Relaxed structures: WMoS4

In WMoS4, every S atom was replaced by O or Te. Each began in the structure of WMoS4, and the atoms and the lattice relaxed within its symmetry.

WMoS4 (Amm2), relaxed in r2SCAN+rVV10 (VASP):
{"group": "Amm2", "cell": {"a": 3.182, "b": 12.624, "c": 5.492}, "sites": [["Mo", "2b", 0.5, 0, 0.4971], ["S", "4d", 0, 0.1235, 0.3312], ["S", "4e", 0.5, 0.1233, 0.8321], ["W", "2a", 0, 0, 0.9993]]}

WMoS4 (Amm2), relaxed in rev-vdW-DF2 (VASP):
{"group": "Amm2", "cell": {"a": 3.178, "b": 12.54, "c": 5.483}, "sites": [["Mo", "2b", 0.5, 0, 0.4972], ["S", "4d", 0, 0.1253, 0.3316], ["S", "4e", 0.5, 0.1253, 0.8318], ["W", "2a", 0, 0, 0.9991]]}

WMoS4 (Amm2), relaxed in LDA (SIESTA):
{"group": "Amm2", "cell": {"a": 3.139, "b": 12.24, "c": 5.412}, "sites": [["Mo", "2b", 0.5, 0, 0.4972], ["S", "4d", 0, 0.1278, 0.3315], ["S", "4e", 0.5, 0.1277, 0.8319], ["W", "2a", 0, 0, 0.9991]]}

WMoO4 (Amm2), relaxed in rev-vdW-DF2 (VASP):
{"group": "Amm2", "cell": {"a": 2.829, "b": 10.095, "c": 4.889}, "sites": [["Mo", "2b", 0.5, 0, 0.4964], ["O", "4d", 0, 0.122, 0.3293], ["O", "4e", 0.5, 0.1219, 0.8341], ["W", "2a", 0, 0, 0.9999]]}

WMoTe4 (Amm2), relaxed in rev-vdW-DF2 (VASP):
{"group": "Amm2", "cell": {"a": 3.55, "b": 14.428, "c": 6.11}, "sites": [["Mo", "2b", 0.5, 0, 0.4973], ["Te", "4d", 0, 0.1259, 0.3324], ["Te", "4e", 0.5, 0.1258, 0.8312], ["W", "2a", 0, 0, 0.9986]]}

WMoTe4 (Amm2), relaxed in LDA (SIESTA):
{"group": "Amm2", "cell": {"a": 3.515, "b": 14.146, "c": 6.042}, "sites": [["Mo", "2b", 0.5, 0, 0.497], ["Te", "4d", 0, 0.1282, 0.3325], ["Te", "4e", 0.5, 0.1281, 0.8312], ["W", "2a", 0, 0, 0.9987]]}
